Crystal record: Ca2GdYLi4Pb4 (C2/m)

Ca2GdYLi4Pb4 was derived from CaYCu2Sn2 (P-3m1) by replacing Cu by Li, then replacing Sn by Pb, then replacing 50% of the Y by Gd in an ordered pattern.

Method
Structure relaxed by PBEsol in a DFT program. Relaxed separately: the hybrid HSE06, the machine-learned potential PET-OMat-S and r2SCAN.

Computing times, on virtual CPUs of a shared AMD EPYC server
Method | k-points | One run
PBEsol | 7×7×7 | 2.7 min on 2 CPUs
r2SCAN | 7×7×7 | 3.3 min on 4 CPUs
HSE12s | 7×7×7 | 2.7 min on 16 CPUs
HSE06 | 7×7×7 | 2.5 min on 16 CPUs
PET-OMat-S | n/a | under 1 s on 1 CPU
One run is the wall time to compute the 12-atom cell from scratch, at fixed geometry with those k-points, plus any analysis of its bands, orbitals and charges, which differs between methods.

PBEsol: Without U the 4f levels lie too near the Fermi level. HSE06: An open 4f shell can settle in one of several states, which need not be the lowest. r2SCAN: Without U the 4f levels lie too near the Fermi level. HSE06 tends to make a metal's bands too wide and its moments too large, so a GGA is often nearer to measurement. The density of states is a broadened average over interpolated bands, and can be 20% or more from the value at the Fermi level itself. Bulk Ca2GdYLi4Pb4 was computed with parallel spins. At its relaxed geometry under PBEsol, the lower of two antiparallel starts ends within 15 meV per magnetic atom, so the true order is left open.

Structure
Monoclinic, C2/m (No. 12), with a = 16.877 Å, b = 4.804 Å, c = 8.315 Å, β = 119.5°
Ca 4i (1/4, 0, 0.250)
Li 4i (0.1176, 0, 0.451), 4i (0.3821, 0, 0.050)
Gd 2a (0, 0, 0)
Y 2d (0, 1/2, 1/2)
Pb 4i (0.1140, 0, 0.780), 4i (0.6140, 0, 0.281)

Stability
At 0 K, PBEsol finds no imaginary vibration at the zone centre.

Properties
Property | PBEsol | HSE06 | PET-OMat-S | r2SCAN
Formation energy (eV/atom) | −0.536 | −0.587 | −0.506 | −0.622
Spin moment per atom (μB) | 0.58 | 0.59 | n/a | 0.59
Volume per atom (Å³) | 24.45 | 25.27 | 25.61 | 25.21
Bulk modulus (GPa) | 38 | n/a | 36 | n/a
Density of states within 0.4 eV of E_F (states/eV per atom) | 0.48 | 0.34 | n/a | 0.39
Shear modulus (GPa) | 30 | n/a | 27 | n/a

It has no band gap in PBEsol. It has none in HSE12s or HSE06 either.